Relaxed structures: Mo3ReS8

A uniaxial stress strained Mo3ReS8 along [11-20]. Positive strain is tensile. The atoms and the rest of the lattice relaxed, so that the only stress is the imposed one.

Mo3ReS8 (P-6m2), -1% uniaxial strain along [11-20], relaxed in PBE+D3(BJ) (GPAW):
{"group": "Amm2", "cell": {"a": 24.03, "b": 3.113, "c": 5.452}, "sites": [["Mo", "2b", 0.5, 0, 0.0002], ["Mo", "4c", 0.2487, 0, 0.6665], ["Re", "2a", 0, 0, 0.9999], ["S", "4c", 0.0656, 0, 0.6675], ["S", "4c", 0.1831, 0, 0.9992], ["S", "4c", 0.3141, 0, 0.9992], ["S", "4c", 0.4346, 0, 0.6675]]}

Mo3ReS8 (P-6m2), +1% uniaxial strain along [11-20], relaxed in PBE+D3(BJ) (GPAW):
{"group": "Amm2", "cell": {"a": 23.924, "b": 3.175, "c": 5.438}, "sites": [["Mo", "2b", 0.5, 0, 0.0002], ["Mo", "4c", 0.2483, 0, 0.3331], ["Re", "2a", 0, 0, 0.9999], ["S", "4c", 0.0649, 0, 0.3343], ["S", "4c", 0.1829, 0, 0.9991], ["S", "4c", 0.3137, 0, 0.9991], ["S", "4c", 0.4347, 0, 0.3343]]}

Mo3ReS8 (P-6m2), +2% uniaxial strain along [11-20], relaxed in PBE+D3(BJ) (GPAW):
{"group": "Amm2", "cell": {"a": 23.876, "b": 3.207, "c": 5.429}, "sites": [["Mo", "2b", 0.5, 0, 0.001], ["Mo", "4c", 0.2482, 0, 0.3325], ["Re", "2a", 0, 0, 0.9999], ["S", "4c", 0.0645, 0, 0.3357], ["S", "4c", 0.1829, 0, 0.9978], ["S", "4c", 0.3135, 0, 0.9978], ["S", "4c", 0.4347, 0, 0.3358]]}

Mo3ReS8 (P-6m2), +2% uniaxial strain along [11-20], other dimensions held, relaxed in PBE+D3(BJ) (GPAW):
{"group": "Amm2", "cell": {"a": 23.974, "b": 3.207, "c": 5.446}, "sites": [["Mo", "2b", 0.5, 0, 0.0008], ["Mo", "4c", 0.2482, 0, 0.3327], ["Re", "2a", 0, 0, 0.9999], ["S", "4c", 0.0641, 0, 0.3355], ["S", "4c", 0.1831, 0, 0.9981], ["S", "4c", 0.3132, 0, 0.9981], ["S", "4c", 0.435, 0, 0.3353]]}
